Relaxed structures: CaAgZnSi2

In CaAgZnSi2, every Zn atom was replaced by Mg, Cd or In. Each began in the structure of CaAgZnSi2, and the atoms and the lattice relaxed within its symmetry.

CaAgZnSi2 (I-4m2), relaxed in rev-vdW-DF2 (VASP):
{"group": "I-4m2", "cell": {"a": 4.19, "c": 10.493}, "sites": [["Ag", "2c", 0, 0.5, 0.25], ["Ca", "2a", 0, 0, 0], ["Si", "4e", 0, 0, 0.3896], ["Zn", "2d", 0, 0.5, 0.75]]}

CaAgMgSi2 (I-4m2), relaxed in PBEsol (our DFT code):
{"group": "I-4m2", "cell": {"a": 4.194, "c": 10.999}, "sites": [["Ag", "2c", 0, 0.5, 0.25], ["Ca", "2a", 0, 0, 0], ["Mg", "2d", 0, 0.5, 0.75], ["Si", "4e", 0, 0, 0.3951]]}

CaAgMgSi2 (I-4m2), relaxed in rev-vdW-DF2 (VASP):
{"group": "I-4m2", "cell": {"a": 4.219, "c": 11.086}, "sites": [["Ag", "2c", 0, 0.5, 0.25], ["Ca", "2a", 0, 0, 0], ["Mg", "2d", 0, 0.5, 0.75], ["Si", "4e", 0, 0, 0.3955]]}

CaAgMgSi2 (I-4m2), relaxed in mBEEF (VASP):
{"group": "I-4m2", "cell": {"a": 4.246, "c": 10.975}, "sites": [["Ag", "2c", 0, 0.5, 0.25], ["Ca", "2a", 0, 0, 0], ["Mg", "2d", 0, 0.5, 0.75], ["Si", "4e", 0, 0, 0.3949]]}

CaAgMgSi2 (I-4m2), relaxed in HSE06 (our DFT code):
{"group": "I-4m2", "cell": {"a": 4.251, "c": 11.044}, "sites": [["Ag", "2c", 0, 0.5, 0.25], ["Ca", "2a", 0, 0, 0], ["Mg", "2d", 0, 0.5, 0.75], ["Si", "4e", 0, 0, 0.3956]]}

CaAgMgSi2 (I-4m2), relaxed in HISS (our DFT code):
{"group": "I-4m2", "cell": {"a": 4.25, "c": 11.029}, "sites": [["Ag", "2c", 0, 0.5, 0.25], ["Ca", "2a", 0, 0, 0], ["Mg", "2d", 0, 0.5, 0.75], ["Si", "4e", 0, 0, 0.3959]]}

CaAgCdSi2 (I-4m2), relaxed in PBEsol (our DFT code):
{"group": "I-4m2", "cell": {"a": 4.255, "c": 10.778}, "sites": [["Ag", "2c", 0, 0.5, 0.25], ["Ca", "2a", 0, 0, 0], ["Cd", "2d", 0, 0.5, 0.75], ["Si", "4e", 0, 0, 0.3935]]}

CaAgCdSi2 (I-4m2), relaxed in rev-vdW-DF2 (VASP):
{"group": "I-4m2", "cell": {"a": 4.29, "c": 10.911}, "sites": [["Ag", "2c", 0, 0.5, 0.25], ["Ca", "2a", 0, 0, 0], ["Cd", "2d", 0, 0.5, 0.75], ["Si", "4e", 0, 0, 0.3945]]}

CaAgCdSi2 (I-4m2), relaxed in mBEEF (VASP):
{"group": "I-4m2", "cell": {"a": 4.319, "c": 10.769}, "sites": [["Ag", "2c", 0, 0.5, 0.25], ["Ca", "2a", 0, 0, 0], ["Cd", "2d", 0, 0.5, 0.75], ["Si", "4e", 0, 0, 0.3937]]}

CaAgCdSi2 (I-4m2), relaxed in HSE06 (our DFT code):
{"group": "I-4m2", "cell": {"a": 4.308, "c": 10.916}, "sites": [["Ag", "2c", 0, 0.5, 0.25], ["Ca", "2a", 0, 0, 0], ["Cd", "2d", 0, 0.5, 0.75], ["Si", "4e", 0, 0, 0.3949]]}

CaAgCdSi2 (I-4m2), relaxed in HISS (our DFT code):
{"group": "I-4m2", "cell": {"a": 4.303, "c": 10.89}, "sites": [["Ag", "2c", 0, 0.5, 0.25], ["Ca", "2a", 0, 0, 0], ["Cd", "2d", 0, 0.5, 0.75], ["Si", "4e", 0, 0, 0.3951]]}

CaAgInSi2 (I-4m2), relaxed in PBEsol (our DFT code):
{"group": "I-4m2", "cell": {"a": 4.321, "c": 10.909}, "sites": [["Ag", "2c", 0, 0.5, 0.25], ["Ca", "2a", 0, 0, 0], ["In", "2d", 0, 0.5, 0.75], ["Si", "4e", 0, 0, 0.3939]]}

CaAgInSi2 (I-4m2), relaxed in rev-vdW-DF2 (VASP):
{"group": "I-4m2", "cell": {"a": 4.347, "c": 11.075}, "sites": [["Ag", "2c", 0, 0.5, 0.25], ["Ca", "2a", 0, 0, 0], ["In", "2d", 0, 0.5, 0.75], ["Si", "4e", 0, 0, 0.3951]]}

CaAgInSi2 (I-4m2), relaxed in mBEEF (VASP):
{"group": "I-4m2", "cell": {"a": 4.443, "c": 10.576}, "sites": [["Ag", "2c", 0, 0.5, 0.25], ["Ca", "2a", 0, 0, 0], ["In", "2d", 0, 0.5, 0.75], ["Si", "4e", 0, 0, 0.3913]]}

CaAgInSi2 (I-4m2), relaxed in HSE06 (our DFT code):
{"group": "I-4m2", "cell": {"a": 4.412, "c": 10.811}, "sites": [["Ag", "2c", 0, 0.5, 0.25], ["Ca", "2a", 0, 0, 0], ["In", "2d", 0, 0.5, 0.75], ["Si", "4e", 0, 0, 0.3927]]}

CaAgInSi2 (I-4m2), relaxed in HISS (our DFT code):
{"group": "I-4m2", "cell": {"a": 4.405, "c": 10.767}, "sites": [["Ag", "2c", 0, 0.5, 0.25], ["Ca", "2a", 0, 0, 0], ["In", "2d", 0, 0.5, 0.75], ["Si", "4e", 0, 0, 0.3927]]}

CaAgMgSi2 (I-4m2), held on the lattice of CaAgZnSi2, relaxed in r2SCAN (our DFT code):
{"group": "I-4m2", "cell": {"a": 4.19, "c": 10.478}, "sites": [["Ag", "2c", 0, 0.5, 0.25], ["Ca", "2a", 0, 0, 0], ["Mg", "2d", 0, 0.5, 0.75], ["Si", "4e", 0, 0, 0.3929]]}

CaAgMgSi2 (I-4m2), held on the lattice of CaAgZnSi2, relaxed in PBEsol (our DFT code):
{"group": "I-4m2", "cell": {"a": 4.152, "c": 10.41}, "sites": [["Ag", "2c", 0, 0.5, 0.25], ["Ca", "2a", 0, 0, 0], ["Mg", "2d", 0, 0.5, 0.75], ["Si", "4e", 0, 0, 0.3926]]}

CaAgMgSi2 (I-4m2), held on the lattice of CaAgZnSi2, relaxed in rev-vdW-DF2 (VASP):
{"group": "I-4m2", "cell": {"a": 4.19, "c": 10.493}, "sites": [["Ag", "2c", 0, 0.5, 0.25], ["Ca", "2a", 0, 0, 0], ["Mg", "2d", 0, 0.5, 0.75], ["Si", "4e", 0, 0, 0.3928]]}

CaAgMgSi2 (I-4m2), held on the lattice of CaAgZnSi2, relaxed in mBEEF (VASP):
{"group": "I-4m2", "cell": {"a": 4.206, "c": 10.431}, "sites": [["Ag", "2c", 0, 0.5, 0.25], ["Ca", "2a", 0, 0, 0], ["Mg", "2d", 0, 0.5, 0.75], ["Si", "4e", 0, 0, 0.3924]]}

CaAgMgSi2 (I-4m2), held on the lattice of CaAgZnSi2, relaxed in HSE06 (our DFT code):
{"group": "I-4m2", "cell": {"a": 4.2, "c": 10.584}, "sites": [["Ag", "2c", 0, 0.5, 0.25], ["Ca", "2a", 0, 0, 0], ["Mg", "2d", 0, 0.5, 0.75], ["Si", "4e", 0, 0, 0.3937]]}

CaAgMgSi2 (I-4m2), held on the lattice of CaAgZnSi2, relaxed in HISS (our DFT code):
{"group": "I-4m2", "cell": {"a": 4.193, "c": 10.55}, "sites": [["Ag", "2c", 0, 0.5, 0.25], ["Ca", "2a", 0, 0, 0], ["Mg", "2d", 0, 0.5, 0.75], ["Si", "4e", 0, 0, 0.394]]}
